Relaxed structures: PbSnO2

Sheets with different numbers of (001) layers were taken from layered PbSnO2, stacked as in the bulk. Indices refer to the conventional cell of the ordered crystal (Imma). On the tetragonal axes of the simpler crystal in which Sn and Pb aren't told apart, (001) is of the type {001}. Each sheet stands free in vacuum, and its atoms and in-plane lattice relaxed.

A sheet of PbSnO2 (Imma), 1 layer, relaxed in rev-vdW-DF2 (VASP):
8
Lattice="5.5119 0 0 0 5.4945 0 0 0 15.4873" pbc="T T F"
Pb 4.134 0 6.467
Sn 1.378 2.747 6.615
O 0.045 1.374 7.744
O 2.711 1.374 7.744
O 0.045 4.121 7.744
O 2.711 4.121 7.744
Sn 1.378 0 8.872
Pb 4.134 2.747 9.02

A sheet of PbSnO2 (Imma), 2 layers, relaxed in rev-vdW-DF2 (VASP):
16
Lattice="5.5464 0 0 0 5.5113 0 0 0 20.4654" pbc="T T F"
Pb 4.16 0 6.434
Sn 1.387 2.756 6.574
O 0.05 1.378 7.697
O 2.723 1.378 7.697
O 0.05 4.134 7.697
O 2.723 4.134 7.697
Sn 1.387 0 8.813
Pb 4.16 2.756 8.96
Pb 1.387 2.756 11.505
Sn 4.16 0 11.653
O 2.824 1.378 12.768
O 5.496 1.378 12.768
O 2.824 4.134 12.768
O 5.496 4.134 12.768
Sn 4.16 2.756 13.892
Pb 1.387 0 14.031
